Relaxed structures: Sc4Ge2N

In Sc4Ge2N, every Ge atom was replaced by Si or Ti. Each began in the structure of Sc4Ge2N, and the atoms and the lattice relaxed within its symmetry.

Sc4Ge2N (I4/mmm), relaxed in PBEsol (VASP):
{"group": "I4/mmm", "cell": {"a": 4.213, "c": 14.102}, "sites": [["Ge", "4e", 0, 0, 0.3595], ["N", "2a", 0, 0, 0], ["Sc", "4c", 0, 0.5, 0], ["Sc", "4e", 0, 0, 0.1634]]}

Sc4Si2N (I4/mmm), relaxed in PBEsol (VASP):
{"group": "I4/mmm", "cell": {"a": 4.19, "c": 14.064}, "sites": [["N", "2a", 0, 0, 0], ["Sc", "4c", 0, 0.5, 0], ["Sc", "4e", 0, 0, 0.1646], ["Si", "4e", 0, 0, 0.3605]]}

Sc4Ti2N (I4/mmm), spin-polarized, unstable to distortion according to a learned potential, relaxed in PBEsol (VASP):
{"group": "I4/mmm", "cell": {"a": 4.22, "c": 15.47}, "sites": [["N", "2a", 0, 0, 0], ["Sc", "4c", 0, 0.5, 0], ["Sc", "4e", 0, 0, 0.1433], ["Ti", "4e", 0, 0, 0.3347]]}

Sc4Si2N (I4/mmm), held on the lattice of Sc4Ge2N, relaxed in r2SCAN (VASP):
{"group": "I4/mmm", "cell": {"a": 4.25, "c": 14.239}, "sites": [["N", "2a", 0, 0, 0], ["Sc", "4c", 0, 0.5, 0], ["Sc", "4e", 0, 0, 0.1649], ["Si", "4e", 0, 0, 0.3604]]}

Sc4Si2N (I4/mmm), held on the lattice of Sc4Ge2N, relaxed in PBEsol (VASP):
{"group": "I4/mmm", "cell": {"a": 4.213, "c": 14.102}, "sites": [["N", "2a", 0, 0, 0], ["Sc", "4c", 0, 0.5, 0], ["Sc", "4e", 0, 0, 0.1641], ["Si", "4e", 0, 0, 0.3607]]}
